Orthorhombic Ca2Rh2Zn from first principles

This crystal was built from Ca2Ir2Zn (Immm) by replacing Ir by Ru, then replacing Ru by Rh.

Method
We optimised the atoms and lattice with plane-wave r2SCAN, keeping the symmetry. For comparison we relaxed it with the hybrid HSE06, PBEsol and the machine-learned potential MACE-MPA-0.

Computing times, on virtual CPUs of a shared AMD EPYC server
Method | k-points | One run
r2SCAN | 12×12×12 | 2.3 min on 1 CPU
PBEsol | 12×12×12 | 1.7 min on 1 CPU
r2SCAN (second run) | 12×12×12 | 60 s on 1 CPU
HSE06 | 10×10×10 | 44 s on 12 CPUs
MACE-MPA-0 | n/a | under 1 s on 1 CPU
PBEsol+DMFT (w2dynamics) | 10×10×10 | not given
One run is the wall time to compute the 5-atom cell from scratch, at fixed geometry with those k-points, plus any analysis of its bands, orbitals and charges, which differs between methods. DMFT's k-points and times are for primitive cells, which can have fewer atoms, and one run covers its bands and all the iterations of its loop.

The cell's proportions changed by 26% as it relaxed. HSE06 tends to make a metal's bands too wide and its moments too large, so a GGA is often nearer to measurement. The density of states is a broadened average over interpolated bands, and can be 20% or more from the value at the Fermi level itself.

Structure
The crystal is orthorhombic (Immm). Its primitive cell in POSCAR format:
Ca2Rh2Zn
1.0
-2.0399 2.8366 4.3287
2.0399 -2.8366 4.3287
2.0399 2.8366 -4.3287
Ca Zn Rh
2 1 2
Direct
0.2969 0.2969 0
0.7031 0.7031 0
0 0.5 0.5
0.2646 0 0.2646
0.7354 0 0.7354

Properties
Formation energy (eV/atom): r2SCAN gives −0.490, HSE06 gives −0.529, PBEsol gives −0.413, MACE-MPA-0 gives −0.489
Volume per atom (Å³): r2SCAN gives 20.04, HSE06 gives 20.23, PBEsol gives 19.61, MACE-MPA-0 gives 20.85
Bulk modulus (GPa): PBEsol gives 83, MACE-MPA-0 gives 63
Density of states at E_F (states/eV per atom): r2SCAN gives 0.50, HSE06 gives 0.26, PBEsol gives 0.61
Shear modulus (GPa): PBEsol gives 31, MACE-MPA-0 gives 26
Debye temperature from elasticity (K): PBEsol gives 283, MACE-MPA-0 gives 261
Highest phonon at Γ (cm⁻¹): PBEsol gives 238, MACE-MPA-0 gives 198

It has no band gap in r2SCAN, and the states at the Fermi level are mainly Rh d. It has none in HSE06 either. Dynamical mean-field theory (PBEsol+DMFT in w2dynamics; U = 4.5 eV and J = 0.67 eV on Rh d) describes the paramagnet at 600 K. Such results depend on U and J. The paramagnet is a Fermi liquid. It has a mass enhancement of 1.1 and no large unscreened d moment.

Stability
At 0 K, PBEsol finds no imaginary vibration at the zone centre.